Tetragonal Mg2AlO4 from first principles

This crystal was built from Ca2AlO4 (I4/mmm) by replacing Ca by Mg.

Method
Structure relaxed by r2SCAN in the program VASP. Also run on that structure: RPA@r2SCAN (VASP). Relaxed separately: the machine-learned potential SevenNet-l3i5.

Computing times, on virtual CPUs of a shared Intel Xeon server
Method | k-points | One run
r2SCAN (VASP) | 11×11×11 | 3.4 min on 2 CPUs
r2SCAN-L (VASP) | 11×11×11 | 2.4 min on 1 CPU
RPA@r2SCAN (VASP) | n/a | 37 min on 16 CPUs
SevenNet-l3i5 | n/a | under 1 s on 1 CPU
One run is the wall time to compute the 7-atom cell from scratch, at fixed geometry with those k-points, plus any analysis of its bands, orbitals and charges, which differs between methods. The RPA's time for a cell covers about twenty starts of its program, on the primitive cell and several k-meshes, which count as one run.

A machine-learned potential finds that this structure, once disturbed, distorts and gains at least 185 meV per atom. The RPA's numerical error is about 5 meV per atom in a crystal with a clear gap and 15 in one without, or at times three times that, so it doesn't resolve smaller differences. The density of states is a broadened average over interpolated bands, and can be 20% or more from the value at the Fermi level itself.

Structure
data_Mg2AlO4
_symmetry_space_group_name_H-M 'I4/mmm'
_symmetry_Int_Tables_number 139
_cell_length_a 3.63
_cell_length_b 3.63
_cell_length_c 10.431
_cell_angle_alpha 90
_cell_angle_beta 90
_cell_angle_gamma 90
loop_
_atom_site_label
_atom_site_fract_x
_atom_site_fract_y
_atom_site_fract_z
O1 0 0.5 0
O2 0 0 0.1783
Al1 0 0 0
Mg1 0 0 0.3618

Properties
Method | Formation energy (eV/atom) | Volume per atom (Å³) | Density of states at E_F (states/eV per atom)
r2SCAN | −2.527 | 9.82 | 0.55
RPA@r2SCAN | −2.505 | n/a | n/a
SevenNet-l3i5 | −2.256 | 10.32 | n/a

It has no band gap in r2SCAN, and the states at the Fermi level are mainly O p.

Stability
At 0 K, SevenNet-l3i5 finds it unstable, with imaginary vibration at the zone centre (down to 187i cm⁻¹).